Relaxed structures: Bi4Se3

In strained Bi4Se3, one Se atom in 12 (6-fold site) was replaced by Br or Te. All runs used one cell of 28 atoms, in which the atoms and the lattice normal to the strained plane relaxed.

Br substituting for Se (6-fold site) in Bi4Se3 (R-3m), under +0.8% of biaxial strain in the (0001) plane, 1 in 12, relaxed in PBE+D3(BJ) (VASP):
{"group": "R-3m", "cell": {"a": 8.621, "c": 39.26}, "sites": [["Bi", "6c", 0, 0, 0.1437], ["Bi", "6c", 0, 0, 0.2873], ["Bi", "18h", 0.003, 0.5015, 0.855], ["Bi", "18h", 0.0095, 0.5047, 0.2849], ["Br", "3a", 0, 0, 0], ["Se", "6c", 0, 0, 0.4204], ["Se", "9e", 0, 0.5, 0], ["Se", "18h", 0.0005, 0.5002, 0.4181]]}

Te substituting for Se (6-fold site) in Bi4Se3 (R-3m), under +0.8% of biaxial strain in the (0001) plane, 1 in 12, relaxed in PBE+D3(BJ) (VASP):
{"group": "R-3m", "cell": {"a": 8.621, "c": 39.418}, "sites": [["Bi", "6c", 0, 0, 0.144], ["Bi", "6c", 0, 0, 0.2872], ["Bi", "18h", 0.002, 0.501, 0.855], ["Bi", "18h", 0.0067, 0.5033, 0.2851], ["Se", "6c", 0, 0, 0.4211], ["Se", "9e", 0, 0.5, 0], ["Se", "18h", 0.0023, 0.5011, 0.4183], ["Te", "3a", 0, 0, 0]]}
